Relaxed structures: Hf4AuGaN2

In Hf4AuGaN2, one Ga atom in 4 was replaced by Al, Fe or Ge. All runs used one cell of 32 atoms, in which the atoms and the lattice relaxed.

Hf4AuGaN2 (P-6m2), relaxed in PBEsol:
{"group": "P-6m2", "cell": {"a": 3.208, "c": 13.773}, "sites": [["Au", "1a", 0, 0, 0], ["Ga", "1d", "1/3", "2/3", 0.5], ["Hf", "2g", 0, 0, 0.3413], ["Hf", "2h", "1/3", "2/3", 0.1611], ["N", "2i", "2/3", "1/3", 0.2506]]}

Hf4AuGaN2 (P-6m2), relaxed in r2SCAN+rVV10:
{"group": "P-6m2", "cell": {"a": 3.221, "c": 13.785}, "sites": [["Au", "1a", 0, 0, 0], ["Ga", "1d", "1/3", "2/3", 0.5], ["Hf", "2g", 0, 0, 0.3417], ["Hf", "2h", "1/3", "2/3", 0.1607], ["N", "2i", "2/3", "1/3", 0.2501]]}

Hf4AuGaN2 (P-6m2), relaxed in HISS:
{"group": "P-6m2", "cell": {"a": 3.224, "c": 13.844}, "sites": [["Au", "1a", 0, 0, 0], ["Ga", "1f", "2/3", "1/3", 0.5], ["Hf", "2g", 0, 0, 0.3413], ["Hf", "2i", "2/3", "1/3", 0.1616], ["N", "2h", "1/3", "2/3", 0.2501]]}

Hf4AuGaN2 (P-6m2), relaxed in HSE06:
{"group": "P-6m2", "cell": {"a": 3.232, "c": 13.874}, "sites": [["Au", "1a", 0, 0, 0], ["Ga", "1d", "1/3", "2/3", 0.5], ["Hf", "2g", 0, 0, 0.3407], ["Hf", "2h", "1/3", "2/3", 0.1614], ["N", "2i", "2/3", "1/3", 0.2499]]}

Al substituting for Ga in Hf4AuGaN2 (P-6m2), 1 in 4, relaxed in r2SCAN:
{"group": "P-6m2", "cell": {"a": 6.458, "c": 13.875}, "sites": [["Al", "1b", 0, 0, 0.5], ["Au", "1c", "1/3", "2/3", 0], ["Au", "3j", 0.3334, 0.1667, 0], ["Ga", "3k", 0.5016, 0.0031, 0.5], ["Hf", "2g", 0, 0, 0.1602], ["Hf", "2h", "1/3", "2/3", 0.3418], ["Hf", "6n", 0.0003, 0.5001, 0.1605], ["Hf", "6n", 0.3334, 0.1667, 0.3403], ["N", "2i", "2/3", "1/3", 0.2489], ["N", "6n", 0.1669, 0.3337, 0.2493]]}

Al substituting for Ga in Hf4AuGaN2 (P-6m2), 1 in 4, relaxed in PBEsol:
{"group": "P-6m2", "cell": {"a": 6.412, "c": 13.827}, "sites": [["Al", "1b", 0, 0, 0.5], ["Au", "1c", "1/3", "2/3", 0], ["Au", "3j", 0.3334, 0.1667, 0], ["Ga", "3k", 0.5016, 0.0032, 0.5], ["Hf", "2g", 0, 0, 0.1605], ["Hf", "2h", "1/3", "2/3", 0.3414], ["Hf", "6n", 0.0003, 0.5001, 0.1607], ["Hf", "6n", 0.3335, 0.1668, 0.34], ["N", "2i", "2/3", "1/3", 0.2494], ["N", "6n", 0.1669, 0.3337, 0.2498]]}

Al substituting for Ga in Hf4AuGaN2 (P-6m2), 1 in 4, relaxed in r2SCAN+rVV10:
{"group": "P-6m2", "cell": {"a": 6.437, "c": 13.84}, "sites": [["Al", "1b", 0, 0, 0.5], ["Au", "1c", "1/3", "2/3", 0], ["Au", "3j", 0.3333, 0.1667, 0], ["Ga", "3k", 0.5016, 0.0032, 0.5], ["Hf", "2g", 0, 0, 0.1599], ["Hf", "2h", "1/3", "2/3", 0.3419], ["Hf", "6n", 0.0003, 0.5001, 0.1602], ["Hf", "6n", 0.3335, 0.1667, 0.3404], ["N", "2i", "2/3", "1/3", 0.2488], ["N", "6n", 0.1669, 0.3337, 0.2492]]}

Al substituting for Ga in Hf4AuGaN2 (P-6m2), 1 in 4, relaxed in HSE06:
{"group": "P-6m2", "cell": {"a": 6.46, "c": 13.917}, "sites": [["Al", "1b", 0, 0, 0.5], ["Au", "1c", "1/3", "2/3", 0], ["Au", "3j", 0.3335, 0.1667, 0], ["Ga", "3k", 0.5014, 0.0028, 0.5], ["Hf", "2g", 0, 0, 0.1606], ["Hf", "2h", "1/3", "2/3", 0.341], ["Hf", "6n", 0.0003, 0.5001, 0.161], ["Hf", "6n", 0.3333, 0.1666, 0.3397], ["N", "2i", "2/3", "1/3", 0.2489], ["N", "6n", 0.1668, 0.3336, 0.2492]]}

Fe substituting for Ga in Hf4AuGaN2 (P-6m2), 1 in 4, spin-polarized, relaxed in r2SCAN:
{"group": "P-6m2", "cell": {"a": 6.455, "c": 13.857}, "sites": [["Au", "1c", "1/3", "2/3", 0], ["Au", "3j", 0.3325, 0.1662, 0], ["Fe", "1b", 0, 0, 0.5], ["Ga", "3k", 0.5015, 0.003, 0.5], ["Hf", "2g", 0, 0, 0.1609], ["Hf", "2h", "1/3", "2/3", 0.3427], ["Hf", "6n", 0.329, 0.1645, 0.3419], ["Hf", "6n", 0.5001, 0.0001, 0.1609], ["N", "2i", "2/3", "1/3", 0.2512], ["N", "6n", 0.1675, 0.335, 0.2502]]}

Fe substituting for Ga in Hf4AuGaN2 (P-6m2), 1 in 4, spin-polarized, relaxed in PBEsol:
{"group": "P-6m2", "cell": {"a": 6.405, "c": 13.764}, "sites": [["Au", "1c", "1/3", "2/3", 0], ["Au", "3j", 0.3333, 0.1666, 0], ["Fe", "1b", 0, 0, 0.5], ["Ga", "3k", 0.0083, 0.5042, 0.5], ["Hf", "2g", 0, 0, 0.1613], ["Hf", "2h", "1/3", "2/3", 0.3408], ["Hf", "6n", 0.328, 0.164, 0.3436], ["Hf", "6n", 0.5003, 0.0007, 0.1616], ["N", "2i", "2/3", "1/3", 0.2532], ["N", "6n", 0.1669, 0.3339, 0.2511]]}

Fe substituting for Ga in Hf4AuGaN2 (P-6m2), 1 in 4, spin-polarized, relaxed in r2SCAN+rVV10:
{"group": "P-6m2", "cell": {"a": 6.432, "c": 13.817}, "sites": [["Au", "1c", "1/3", "2/3", 0], ["Au", "3j", 0.3324, 0.1662, 0], ["Fe", "1b", 0, 0, 0.5], ["Ga", "3k", 0.5014, 0.0028, 0.5], ["Hf", "2g", 0, 0, 0.1607], ["Hf", "2h", "1/3", "2/3", 0.3428], ["Hf", "6n", 0.3291, 0.1645, 0.3421], ["Hf", "6n", 0.5001, 0.0001, 0.1606], ["N", "2i", "2/3", "1/3", 0.2512], ["N", "6n", 0.1675, 0.335, 0.2502]]}

Fe substituting for Ga in Hf4AuGaN2 (P-6m2), 1 in 4, spin-polarized, relaxed in HISS:
{"group": "P-6m2", "cell": {"a": 6.445, "c": 13.892}, "sites": [["Au", "1c", "1/3", "2/3", 0], ["Au", "3j", 0.3324, 0.1662, 0], ["Fe", "1b", 0, 0, 0.5], ["Ga", "3k", 0.5055, 0.011, 0.5], ["Hf", "2g", 0, 0, 0.1614], ["Hf", "2h", "1/3", "2/3", 0.3429], ["Hf", "6n", 0.0001, 0.5001, 0.1613], ["Hf", "6n", 0.3291, 0.1646, 0.3403], ["N", "2i", "2/3", "1/3", 0.2508], ["N", "6n", 0.1679, 0.3357, 0.2501]]}

Fe substituting for Ga in Hf4AuGaN2 (P-6m2), 1 in 4, spin-polarized, relaxed in HSE06:
{"group": "P-6m2", "cell": {"a": 6.459, "c": 13.922}, "sites": [["Au", "1c", "1/3", "2/3", 0], ["Au", "3j", 0.3329, 0.1664, 0], ["Fe", "1b", 0, 0, 0.5], ["Ga", "3k", 0.5041, 0.0083, 0.5], ["Hf", "2g", 0, 0, 0.1609], ["Hf", "2h", "1/3", "2/3", 0.3421], ["Hf", "6n", 0.0001, 0.5001, 0.1611], ["Hf", "6n", 0.3292, 0.1646, 0.3399], ["N", "2i", "2/3", "1/3", 0.2505], ["N", "6n", 0.1676, 0.3352, 0.2498]]}

Ge substituting for Ga in Hf4AuGaN2 (P-6m2), 1 in 4, relaxed in r2SCAN:
{"group": "P-6m2", "cell": {"a": 6.464, "c": 13.784}, "sites": [["Au", "1c", "1/3", "2/3", 0], ["Au", "3j", 0.3346, 0.1673, 0], ["Ga", "3k", 0.0097, 0.5049, 0.5], ["Ge", "1b", 0, 0, 0.5], ["Hf", "2g", 0, 0, 0.161], ["Hf", "2h", "1/3", "2/3", 0.341], ["Hf", "6n", 0.3337, 0.1668, 0.3436], ["Hf", "6n", 0.5001, 0.0002, 0.1614], ["N", "2i", "2/3", "1/3", 0.2512], ["N", "6n", 0.1658, 0.3317, 0.2504]]}

Ge substituting for Ga in Hf4AuGaN2 (P-6m2), 1 in 4, relaxed in PBEsol:
{"group": "P-6m2", "cell": {"a": 6.414, "c": 13.74}, "sites": [["Au", "1c", "1/3", "2/3", 0], ["Au", "3j", 0.3346, 0.1673, 0], ["Ga", "3k", 0.008, 0.504, 0.5], ["Ge", "1b", 0, 0, 0.5], ["Hf", "2g", 0, 0, 0.1612], ["Hf", "2h", "1/3", "2/3", 0.341], ["Hf", "6n", 0.3335, 0.1668, 0.3431], ["Hf", "6n", 0.5001, 0.0002, 0.1616], ["N", "2i", "2/3", "1/3", 0.2516], ["N", "6n", 0.166, 0.3319, 0.2509]]}

Ge substituting for Ga in Hf4AuGaN2 (P-6m2), 1 in 4, relaxed in r2SCAN+rVV10:
{"group": "P-6m2", "cell": {"a": 6.442, "c": 13.746}, "sites": [["Au", "1c", "1/3", "2/3", 0], ["Au", "3j", 0.3347, 0.1674, 0], ["Ga", "3k", 0.0094, 0.5047, 0.5], ["Ge", "1b", 0, 0, 0.5], ["Hf", "2g", 0, 0, 0.1607], ["Hf", "2h", "1/3", "2/3", 0.3412], ["Hf", "6n", 0.3336, 0.1668, 0.3437], ["Hf", "6n", 0.5001, 0.0002, 0.1612], ["N", "2i", "2/3", "1/3", 0.2512], ["N", "6n", 0.1658, 0.3317, 0.2503]]}

Ge substituting for Ga in Hf4AuGaN2 (P-6m2), 1 in 4, relaxed in HSE06:
{"group": "P-6m2", "cell": {"a": 6.463, "c": 13.828}, "sites": [["Au", "1c", "1/3", "2/3", 0], ["Au", "3j", 0.3346, 0.1673, 0], ["Ga", "3k", 0.0092, 0.5046, 0.5], ["Ge", "1b", 0, 0, 0.5], ["Hf", "2g", 0, 0, 0.1614], ["Hf", "2h", "1/3", "2/3", 0.3405], ["Hf", "6n", 0.3335, 0.1667, 0.3428], ["Hf", "6n", 0.5001, 0.0002, 0.1618], ["N", "2i", "2/3", "1/3", 0.251], ["N", "6n", 0.1659, 0.3318, 0.2501]]}
